Orthorhombic Pb4Zr2HfTiO12 from first principles

Pb4Zr2HfTiO12 was modelled from Pb2ZrTiO6 (Pmm2; itself made from PbTiO3 by substitution) by replacing 50% of the Ti by Hf in an ordered pattern.

Structure relaxed by PBEsol in the program GPAW. Also run on that structure: the hybrid B3LYP (VASP). Relaxed separately: the machine-learned potential MACE-MPA-0.

Computing times, on virtual CPUs of a shared server
Method | k-points | One run
PBEsol (GPAW) | 4×4×3 | 5.8 min on 8 CPUs
SCAN (VASP) | 4×4×3 | not given
B3LYP (VASP) | 2×2×2 | not given
MACE-MPA-0 | n/a | under 1 s on 1 CPU
One run is the wall time to compute the 20-atom cell from scratch, at fixed geometry with those k-points, plus any analysis of its bands, orbitals and charges, which differs between methods.

Spin-orbit coupling is left out of the properties listed below, though the crystal holds Pb.

Orthorhombic, Amm2 (No. 38), with a = 8.107 Å, b = 8.108 Å, c = 8.426 Å
O 4c (0.252, 0, 0.990), 4c (0.259, 0, 0.498), 4d (0, 0.249, 0.491), 2a (0, 0, 0.264), 2a (0, 0, 0.765), 4e (1/2, 0.242, 0.497), 2b (1/2, 0, 0.263), 2b (1/2, 0, 0.751)
Hf 2b (1/2, 0, 0.029)
Ti 2b (1/2, 0, 0.538)
Zr 2a (0, 0, 0.027), 2a (0, 0, 0.535)
Pb 8f (0.255, 0.239, 0.314)

Property | Method and value
Band gap (eV) | PBEsol gives 2.17, B3LYP gives 3.82
Formation energy (eV/atom) | PBEsol gives −2.490, MACE-MPA-0 gives −2.580
Volume per atom (Å³) | PBEsol gives 13.85, MACE-MPA-0 gives 14.62
Harmonic-mean electron mass (m_e) | PBEsol gives 0.312

In PBEsol the gap is direct in this ordered cell; the valence edge is mainly O p and Pb s; the conduction edge is mainly Pb p.

At 0 K, MACE-MPA-0 finds it unstable, with imaginary vibration at the zone centre (down to 63i cm⁻¹). Its PBEsol energy of mixing from Pb2ZrTiO6 and Pb2ZrHfO6 in the Pmm2 structure is +4 meV/atom.